Relaxed structures: ScInGe2O7

In ScInGe2O7, one Sc atom in 4 was replaced by Ca, Y or Zr. All runs used one cell of 44 atoms, in which the atoms and the lattice relaxed.

Ca substituting for Sc in ScInGe2O7 (C2), 1 in 4, spin-polarized, relaxed in r2SCAN:
{"group": "C2", "cell": {"a": 12.975, "b": 8.822, "c": 10.661, "beta": 111.93}, "sites": [["Ca", "2b", 0, 0.9614, 0.5], ["Ge", "4c", 0.0151, 0.7532, 0.2203], ["Ge", "4c", 0.0188, 0.2453, 0.7182], ["Ge", "4c", 0.2384, 0.2546, 0.0372], ["Ge", "4c", 0.2446, 0.7439, 0.5352], ["In", "2a", 0, 0.0635, 0], ["In", "2b", 0, 0.5562, 0.5], ["In", "4c", 0.2419, 0.5586, 0.2403], ["O", "4c", 0.0088, 0.2578, 0.8769], ["O", "4c", 0.0375, 0.7451, 0.3936], ["O", "4c", 0.0592, 0.5899, 0.1616], ["O", "4c", 0.0669, 0.917, 0.1711], ["O", "4c", 0.0713, 0.4129, 0.6743], ["O", "4c", 0.0852, 0.0808, 0.7003], ["O", "4c", 0.1111, 0.2093, 0.4092], ["O", "4c", 0.1289, 0.7571, 0.8404], ["O", "4c", 0.1753, 0.4193, 0.0661], ["O", "4c", 0.1818, 0.0888, 0.077], ["O", "4c", 0.1894, 0.5845, 0.588], ["O", "4c", 0.2078, 0.9106, 0.5931], ["O", "4c", 0.223, 0.7551, 0.3602], ["O", "4c", 0.244, 0.261, 0.8766], ["Sc", "2a", 0, 0.4412, 0], ["Sc", "4c", 0.2472, 0.9439, 0.2453]]}

Ca substituting for Sc in ScInGe2O7 (C2), 1 in 4, spin-polarized, relaxed in PBEsol:
{"group": "C2", "cell": {"a": 12.946, "b": 8.835, "c": 10.689, "beta": 112.4}, "sites": [["Ca", "2b", 0, 0.9602, 0.5], ["Ge", "4c", 0.018, 0.7529, 0.2228], ["Ge", "4c", 0.0181, 0.2461, 0.7183], ["Ge", "4c", 0.2388, 0.2541, 0.0377], ["Ge", "4c", 0.2405, 0.7443, 0.5322], ["In", "2a", 0, 0.0636, 0], ["In", "2b", 0, 0.556, 0.5], ["In", "4c", 0.2428, 0.5584, 0.2404], ["O", "4c", 0.0093, 0.2584, 0.8782], ["O", "4c", 0.0407, 0.7457, 0.3971], ["O", "4c", 0.0595, 0.5883, 0.1614], ["O", "4c", 0.0679, 0.9179, 0.1713], ["O", "4c", 0.0718, 0.4141, 0.6754], ["O", "4c", 0.0834, 0.0796, 0.6996], ["O", "4c", 0.113, 0.2114, 0.4115], ["O", "4c", 0.128, 0.7564, 0.836], ["O", "4c", 0.1753, 0.4196, 0.0662], ["O", "4c", 0.1822, 0.0871, 0.0772], ["O", "4c", 0.1893, 0.5825, 0.5884], ["O", "4c", 0.205, 0.9127, 0.5908], ["O", "4c", 0.2218, 0.7556, 0.357], ["O", "4c", 0.2433, 0.2609, 0.8762], ["Sc", "2a", 0, 0.4411, 0], ["Sc", "4c", 0.2477, 0.9437, 0.2448]]}

Ca substituting for Sc in ScInGe2O7 (C2), 1 in 4, spin-polarized, relaxed in HSE06:
{"group": "C2", "cell": {"a": 12.978, "b": 8.868, "c": 10.638, "beta": 112.15}, "sites": [["Ca", "2b", 0, 0.9599, 0.5], ["Ge", "4c", 0.0167, 0.7524, 0.2186], ["Ge", "4c", 0.0191, 0.246, 0.718], ["Ge", "4c", 0.2387, 0.2545, 0.038], ["Ge", "4c", 0.2436, 0.7448, 0.5366], ["In", "2a", 0, 0.0649, 0], ["In", "2b", 0, 0.5537, 0.5], ["In", "4c", 0.2428, 0.5592, 0.2412], ["O", "4c", 0.0104, 0.2577, 0.8776], ["O", "4c", 0.038, 0.7426, 0.3932], ["O", "4c", 0.06, 0.5897, 0.1605], ["O", "4c", 0.0668, 0.9163, 0.1694], ["O", "4c", 0.0716, 0.4122, 0.6736], ["O", "4c", 0.0846, 0.0833, 0.6977], ["O", "4c", 0.1123, 0.2142, 0.4078], ["O", "4c", 0.1272, 0.7567, 0.8419], ["O", "4c", 0.176, 0.4174, 0.0687], ["O", "4c", 0.1824, 0.0898, 0.0785], ["O", "4c", 0.1894, 0.5855, 0.5892], ["O", "4c", 0.206, 0.9099, 0.5937], ["O", "4c", 0.2193, 0.7549, 0.3599], ["O", "4c", 0.2431, 0.2612, 0.8765], ["Sc", "2a", 0, 0.4395, 0], ["Sc", "4c", 0.2468, 0.9427, 0.245]]}

Y substituting for Sc in ScInGe2O7 (C2), 1 in 4, relaxed in r2SCAN:
{"group": "C2", "cell": {"a": 12.999, "b": 8.772, "c": 10.673, "beta": 111.87}, "sites": [["Ge", "4c", 0.016, 0.7537, 0.2208], ["Ge", "4c", 0.0186, 0.2465, 0.7197], ["Ge", "4c", 0.2375, 0.2549, 0.0346], ["Ge", "4c", 0.2429, 0.7428, 0.5318], ["In", "2a", 0, 0.0588, 0], ["In", "2b", 0, 0.5573, 0.5], ["In", "4c", 0.2423, 0.5582, 0.2419], ["O", "4c", 0.0111, 0.2546, 0.8793], ["O", "4c", 0.0271, 0.75, 0.3893], ["O", "4c", 0.0596, 0.587, 0.1648], ["O", "4c", 0.0691, 0.4146, 0.6741], ["O", "4c", 0.0705, 0.9172, 0.1729], ["O", "4c", 0.0816, 0.0808, 0.6911], ["O", "4c", 0.1127, 0.2085, 0.4042], ["O", "4c", 0.126, 0.7728, 0.8599], ["O", "4c", 0.175, 0.4193, 0.0679], ["O", "4c", 0.1851, 0.089, 0.0808], ["O", "4c", 0.1873, 0.5819, 0.5827], ["O", "4c", 0.1995, 0.9078, 0.5893], ["O", "4c", 0.2244, 0.7536, 0.3596], ["O", "4c", 0.2343, 0.2585, 0.8698], ["Sc", "2a", 0, 0.4411, 0], ["Sc", "4c", 0.249, 0.9422, 0.2484], ["Y", "2b", 0, 0.9553, 0.5]]}

Y substituting for Sc in ScInGe2O7 (C2), 1 in 4, relaxed in PBEsol:
{"group": "C2", "cell": {"a": 12.948, "b": 8.792, "c": 10.684, "beta": 112.22}, "sites": [["Ge", "4c", 0.0192, 0.755, 0.2191], ["Ge", "4c", 0.0255, 0.2443, 0.7244], ["Ge", "4c", 0.2393, 0.2566, 0.0328], ["Ge", "4c", 0.2468, 0.7419, 0.5337], ["In", "2a", 0, 0.0555, 0], ["In", "2b", 0, 0.5581, 0.5], ["In", "4c", 0.2421, 0.5574, 0.2437], ["O", "4c", 0.0099, 0.2525, 0.8808], ["O", "4c", 0.016, 0.7503, 0.3817], ["O", "4c", 0.061, 0.5839, 0.1655], ["O", "4c", 0.0691, 0.4156, 0.6728], ["O", "4c", 0.0768, 0.9199, 0.1747], ["O", "4c", 0.0817, 0.0729, 0.692], ["O", "4c", 0.1082, 0.2063, 0.4054], ["O", "4c", 0.1179, 0.7856, 0.8951], ["O", "4c", 0.1762, 0.4196, 0.069], ["O", "4c", 0.187, 0.5812, 0.5806], ["O", "4c", 0.1921, 0.0915, 0.087], ["O", "4c", 0.1987, 0.9062, 0.5877], ["O", "4c", 0.2195, 0.2589, 0.8598], ["O", "4c", 0.2207, 0.7533, 0.3582], ["Sc", "2a", 0, 0.4391, 0], ["Sc", "4c", 0.2482, 0.4437, 0.7494], ["Y", "2b", 0, 0.9535, 0.5]]}

Y substituting for Sc in ScInGe2O7 (C2), 1 in 4, relaxed in HSE06:
{"group": "C2", "cell": {"a": 13.025, "b": 8.803, "c": 10.653, "beta": 112.2}, "sites": [["Ge", "4c", 0.0168, 0.7527, 0.2196], ["Ge", "4c", 0.0191, 0.2476, 0.7196], ["Ge", "4c", 0.237, 0.2545, 0.035], ["Ge", "4c", 0.2418, 0.7436, 0.5326], ["In", "2a", 0, 0.0593, 0], ["In", "2b", 0, 0.5576, 0.5], ["In", "4c", 0.2434, 0.5594, 0.2431], ["O", "4c", 0.0137, 0.2543, 0.8806], ["O", "4c", 0.0269, 0.7485, 0.3881], ["O", "4c", 0.0606, 0.5869, 0.1642], ["O", "4c", 0.0693, 0.4143, 0.6732], ["O", "4c", 0.0707, 0.9158, 0.1716], ["O", "4c", 0.0802, 0.0829, 0.6877], ["O", "4c", 0.1143, 0.2142, 0.4002], ["O", "4c", 0.125, 0.7707, 0.8638], ["O", "4c", 0.1758, 0.4175, 0.0711], ["O", "4c", 0.1856, 0.0895, 0.0822], ["O", "4c", 0.1872, 0.583, 0.5836], ["O", "4c", 0.1975, 0.9079, 0.5888], ["O", "4c", 0.224, 0.7535, 0.3601], ["O", "4c", 0.2321, 0.2583, 0.869], ["Sc", "2a", 0, 0.4397, 0], ["Sc", "4c", 0.2491, 0.9412, 0.2486], ["Y", "2b", 0, 0.9511, 0.5]]}

Zr substituting for Sc in ScInGe2O7 (C2), 1 in 4, relaxed in r2SCAN:
{"group": "C2", "cell": {"a": 13.132, "b": 8.77, "c": 10.608, "beta": 111.75}, "sites": [["Ge", "4c", 0.0105, 0.7482, 0.2152], ["Ge", "4c", 0.012, 0.2545, 0.7171], ["Ge", "4c", 0.2352, 0.2466, 0.0323], ["Ge", "4c", 0.239, 0.7498, 0.5343], ["In", "2a", 0, 0.0487, 0], ["In", "2b", 0, 0.5455, 0.5], ["In", "4c", 0.2422, 0.5493, 0.2464], ["O", "4c", 0.0192, 0.2433, 0.8844], ["O", "4c", 0.0217, 0.7466, 0.3868], ["O", "4c", 0.0527, 0.0851, 0.66], ["O", "4c", 0.0561, 0.5806, 0.1644], ["O", "4c", 0.0721, 0.909, 0.1745], ["O", "4c", 0.0771, 0.4132, 0.6793], ["O", "4c", 0.1245, 0.3006, 0.3774], ["O", "4c", 0.1282, 0.7846, 0.8687], ["O", "4c", 0.1736, 0.4097, 0.0709], ["O", "4c", 0.1751, 0.9122, 0.5751], ["O", "4c", 0.1883, 0.0796, 0.0831], ["O", "4c", 0.1953, 0.5839, 0.589], ["O", "4c", 0.2282, 0.745, 0.3645], ["O", "4c", 0.2296, 0.242, 0.8643], ["Sc", "2a", 0, 0.4324, 0], ["Sc", "4c", 0.2482, 0.9343, 0.2484], ["Zr", "2b", 0, 0.9373, 0.5]]}

Zr substituting for Sc in ScInGe2O7 (C2), 1 in 4, relaxed in PBEsol:
{"group": "C2", "cell": {"a": 13.12, "b": 8.786, "c": 10.627, "beta": 112.14}, "sites": [["Ge", "4c", 0.0107, 0.7486, 0.2145], ["Ge", "4c", 0.0131, 0.2534, 0.7189], ["Ge", "4c", 0.2334, 0.2468, 0.0308], ["Ge", "4c", 0.2377, 0.7484, 0.5343], ["In", "2a", 0, 0.0474, 0], ["In", "2b", 0, 0.5469, 0.5], ["In", "4c", 0.242, 0.5488, 0.247], ["O", "4c", 0.022, 0.7472, 0.3871], ["O", "4c", 0.0236, 0.2431, 0.8886], ["O", "4c", 0.0516, 0.0834, 0.6592], ["O", "4c", 0.0557, 0.5795, 0.1639], ["O", "4c", 0.074, 0.91, 0.1757], ["O", "4c", 0.076, 0.4132, 0.6776], ["O", "4c", 0.126, 0.3005, 0.3694], ["O", "4c", 0.1281, 0.7904, 0.8732], ["O", "4c", 0.1731, 0.4112, 0.0713], ["O", "4c", 0.1742, 0.9125, 0.5746], ["O", "4c", 0.19, 0.0788, 0.0857], ["O", "4c", 0.1924, 0.5813, 0.5872], ["O", "4c", 0.2263, 0.2422, 0.8608], ["O", "4c", 0.2288, 0.745, 0.3645], ["Sc", "2a", 0, 0.4325, 0], ["Sc", "4c", 0.2493, 0.9337, 0.2493], ["Zr", "2b", 0, 0.9371, 0.5]]}
